Relaxed structures: Li2NbOsO6

Biaxial strain was applied to Li2NbOsO6 in the (0001) plane. Positive strain is tensile. The atoms and the rest of the lattice relaxed, so that the only stress is the imposed one.

Li2NbOsO6 (R3), -2.4% biaxial strain in the (0001) plane, relaxed in LDA (Quantum ESPRESSO):
{"group": "R3", "cell": {"a": 4.945, "c": 13.765}, "sites": [["Li", "3a", 0, 0, 0.2918], ["Li", "3a", 0, 0, 0.79], ["Nb", "3a", 0, 0, 0.5007], ["O", "9b", 0.04, 0.3335, 0.078], ["O", "9b", 0.0457, 0.7004, 0.58], ["Os", "3a", 0, 0, 0.9991]]}

Li2NbOsO6 (R3), -1.2% biaxial strain in the (0001) plane, relaxed in LDA (Quantum ESPRESSO):
{"group": "R3", "cell": {"a": 5.006, "c": 13.628}, "sites": [["Li", "3a", 0, 0, 0.2883], ["Li", "3a", 0, 0, 0.7878], ["Nb", "3a", 0, 0, 0.501], ["O", "9b", 0.0004, 0.3775, 0.7455], ["O", "9b", 0.0495, 0.7047, 0.5807], ["Os", "3a", 0, 0, 0.9997]]}

Li2NbOsO6 (R3), +1.2% biaxial strain in the (0001) plane, relaxed in LDA (Quantum ESPRESSO):
{"group": "R3", "cell": {"a": 5.127, "c": 13.351}, "sites": [["Li", "3a", 0, 0, 0.2803], ["Li", "3a", 0, 0, 0.7842], ["Nb", "3a", 0, 0, 0.5017], ["O", "9b", 0.0017, 0.3865, 0.7472], ["O", "9b", 0.0572, 0.7133, 0.5823], ["Os", "3a", 0, 0, 0.0008]]}

Li2NbOsO6 (R3), +2.4% biaxial strain in the (0001) plane, relaxed in LDA (Quantum ESPRESSO):
{"group": "R3", "cell": {"a": 5.188, "c": 13.216}, "sites": [["Li", "3a", 0, 0, 0.275], ["Li", "3a", 0, 0, 0.7832], ["Nb", "3a", 0, 0, 0.502], ["O", "9b", 0.0026, 0.3913, 0.7483], ["O", "9b", 0.0612, 0.7176, 0.583], ["Os", "3a", 0, 0, 0.0015]]}

Li2NbOsO6 (R3), +2.4% biaxial strain in the (0001) plane, other dimensions held, relaxed in LDA (Quantum ESPRESSO):
{"group": "R3", "cell": {"a": 5.188, "c": 13.489}, "sites": [["Li", "3a", 0, 0, 0.2801], ["Li", "3a", 0, 0, 0.7846], ["Nb", "3a", 0, 0, 0.5014], ["O", "9b", 0.0021, 0.3956, 0.7472], ["O", "9b", 0.0656, 0.7221, 0.5824], ["Os", "3a", 0, 0, 0.0007]]}
